Co2PtNiSi2 (P-4m2)

The starting structure is that of Pt2Si (I4/mmm), with 1/2 of the Pt replaced by Co and 1/4 of the Pt replaced by Ni in one ordered arrangement.

The geometry is from r2SCAN (VASP, 450 eV cutoff) under symmetry constraints. Values from the hybrid HSE06 (VASP), PBEsol (VASP) and the machine-learned potential PET-OMat-S follow a separate relaxation.

Computing times, on virtual CPUs of a shared Intel Xeon server
Method | k-points | One run
r2SCAN (VASP) | 9×9×7 | not given
r2SCAN (GPAW) | 9×9×7 | 1.7 min on 6 CPUs
PBEsol (VASP) | 9×9×7 | not given
OFR2 (VASP) | 9×9×7 | not given
rSCAN (VASP) | 9×9×7 | not given
HSE06 (VASP) | 8×8×6 | not given
PET-OMat-S | n/a | under 1 s on 1 CPU
One run is the wall time to compute the 6-atom cell from scratch, at fixed geometry with those k-points, plus any analysis of its bands, orbitals and charges, which differs between methods. HSE06 (VASP) takes its exact exchange from every second k-point along each axis.

The properties listed below are for a state with no moment on Co or Ni. HSE06 tends to make a metal's bands too wide and its moments too large, so a GGA is often nearer to measurement. The density of states is a broadened average over interpolated bands, and can be 20% or more from the value at the Fermi level itself.

{"space_group": "P-4m2 (No. 115)", "abc_angstrom": [3.79, 3.79, 5.354], "angles": [90, 90, 90], "sites": [["Si", "2g", 0.5, 0, 0.2369], ["Co", "1b", 0.5, 0.5, 0], ["Co", "1d", 0, 0, 0.5], ["Ni", "1a", 0, 0, 0], ["Pt", "1c", 0.5, 0.5, 0.5]]}

At 0 K, PBEsol finds no imaginary vibration at the zone centre.

Property | Method and value
Formation energy (eV/atom) | r2SCAN gives −0.372, HSE06 gives −0.288, PBEsol gives −0.462, PET-OMat-S gives −0.428
Volume per atom (Å³) | r2SCAN gives 12.82, HSE06 gives 12.63, PBEsol gives 12.73, PET-OMat-S gives 13.16
Bulk modulus (GPa) | PBEsol gives 209, PET-OMat-S gives 186
Density of states at E_F (states/eV per atom) | r2SCAN gives 0.53, HSE06 gives 0.29, PBEsol gives 0.60
Shear modulus (GPa) | PBEsol gives 78, PET-OMat-S gives 71
Debye temperature from elasticity (K) | PBEsol gives 415, PET-OMat-S gives 398
Highest phonon at Γ (cm⁻¹) | PBEsol gives 433, PET-OMat-S gives 412

It has no band gap in r2SCAN, and the states at the Fermi level are mainly Co d. It has none in HSE06 either.